Relaxed structures: In2Ga2SeTe3

In In2Ga2SeTe3 at 4.5 GPa, every In atom was replaced by Li or Tl. Each began in the structure of In2Ga2SeTe3, and the atoms and the lattice relaxed at 4.5 GPa within its symmetry.

In2Ga2SeTe3 (Fmm2), at 4.5 GPa, relaxed in PBE+D4 (CP2K):
{"group": "Fmm2", "cell": {"a": 6.577, "b": 10.99, "c": 11.003}, "sites": [["Ga", "8d", 0.2432, 0, 0.9935], ["In", "8b", 0.25, 0.25, 0.2512], ["Se", "4a", 0, 0, 0.8231], ["Te", "4a", 0, 0, 0.1864], ["Te", "8c", 0, 0.1866, 0.5005]]}

Li2Ga2SeTe3 (Fmm2), at 4.5 GPa, relaxed in PBE (GPAW):
{"group": "Fmm2", "cell": {"a": 6.47, "b": 10.814, "c": 10.397}, "sites": [["Ga", "8d", 0.2453, 0, 0.0073], ["Li", "8b", 0.25, 0.25, 0.2468], ["Se", "4a", 0, 0, 0.1871], ["Te", "4a", 0, 0, 0.8068], ["Te", "8c", 0, 0.191, 0.499]]}

Li2Ga2SeTe3 (Fmm2), at 4.5 GPa, relaxed in PBE+D4 (CP2K):
{"group": "Fmm2", "cell": {"a": 6.435, "b": 10.687, "c": 10.247}, "sites": [["Ga", "8d", 0.2453, 0, 0.0076], ["Li", "8b", 0.25, 0.25, 0.2472], ["Se", "4a", 0, 0, 0.1894], ["Te", "4a", 0, 0, 0.8044], ["Te", "8c", 0, 0.1933, 0.4984]]}

Tl2Ga2SeTe3 (Fmm2), at 4.5 GPa, relaxed in PBE (GPAW):
{"group": "Fmm2", "cell": {"a": 6.617, "b": 11.356, "c": 11.493}, "sites": [["Ga", "8d", 0.2431, 0, 0.9955], ["Se", "4a", 0, 0, 0.8335], ["Te", "4a", 0, 0, 0.1788], ["Te", "8c", 0, 0.1787, 0.4987], ["Tl", "8b", 0.25, 0.25, 0.2497]]}

Tl2Ga2SeTe3 (Fmm2), at 4.5 GPa, relaxed in PBE+D4 (CP2K):
{"group": "Fmm2", "cell": {"a": 6.571, "b": 11.179, "c": 11.286}, "sites": [["Ga", "8d", 0.2425, 0, 0.9941], ["Se", "4a", 0, 0, 0.8289], ["Te", "4a", 0, 0, 0.1814], ["Te", "8c", 0, 0.1813, 0.4999], ["Tl", "8b", 0.25, 0.25, 0.2509]]}
